Crystal record: Zr4Si4Te2SeS (Aem2)

Zr4Si4Te2SeS was derived from Zr2Si2TeSe (P4mm) by replacing 50% of the Se by S in an ordered pattern, then rearranging the S and Te atoms into a pattern of space group Aem2.

VASP relaxed the cell in PBEsol, with PBE PAW potentials (Si, S, Se, Zr_sv, Te), a 450 eV cutoff, Gaussian smearing of 0.1 eV. That geometry also served for TASK (VASP). A copy was also relaxed with the machine-learned potential MACE-MPA-0.

Computing times, on virtual CPUs of a shared Intel Xeon server
Method | k-points | One run
PBEsol (VASP) | 5×5×5 | 3.2 min on 6 CPUs
r2SCAN (VASP) | 5×5×5 | 5.8 min on 8 CPUs
TASK (VASP) | 5×5×5 | 4.5 min on 8 CPUs
MACE-MPA-0 | n/a | under 1 s on 1 CPU
One run is the wall time to compute the 24-atom cell from scratch, at fixed geometry with those k-points, plus any analysis of its bands, orbitals and charges, which differs between methods.

The formation energy's elemental references include the S8 molecule. TASK is a meta-GGA for band gaps, whose exchange depends strongly on the kinetic energy density, with LDA correlation. The density of states is a broadened average over interpolated bands, and can be 20% or more from the value at the Fermi level itself.

data_Zr4Si4Te2SeS
_symmetry_space_group_name_H-M 'Aem2'
_symmetry_Int_Tables_number 39
_cell_length_a 7.223
_cell_length_b 7.207
_cell_length_c 17.797
_cell_angle_alpha 90
_cell_angle_beta 90
_cell_angle_gamma 90
loop_
_atom_site_label
_atom_site_fract_x
_atom_site_fract_y
_atom_site_fract_z
Si1 0.7489 0.0001 0.12
Si2 0.5 0.25 0.1215
Si3 0.0002 0.25 0.6186
Te1 0.2423 0.25 0.4271
Se1 0.2457 0.25 0.9403
Zr1 0.5 0 0.4993
Zr2 0 0 0.0014
Zr3 0.2346 0.25 0.2401
Zr4 0.2351 0.25 0.7407
S1 0 0 0.291
Te2 0.5 0 0.3085

At 0 K, MACE-MPA-0 finds no imaginary vibration at the zone centre. In PBEsol another ordering, of space group I4mm, lies 5 meV/atom lower.

Property | Method and value
Formation energy (eV/atom) | PBEsol gives −1.045, MACE-MPA-0 gives −0.960
Volume per atom (Å³) | PBEsol gives 19.30, MACE-MPA-0 gives 20.91
Bulk modulus (GPa) | MACE-MPA-0 gives 70
Density of states within 0.4 eV of E_F (states/eV per atom) | PBEsol gives 0.19, TASK gives 0.15

It has no band gap in PBEsol, and the states at the Fermi level are mainly Zr d.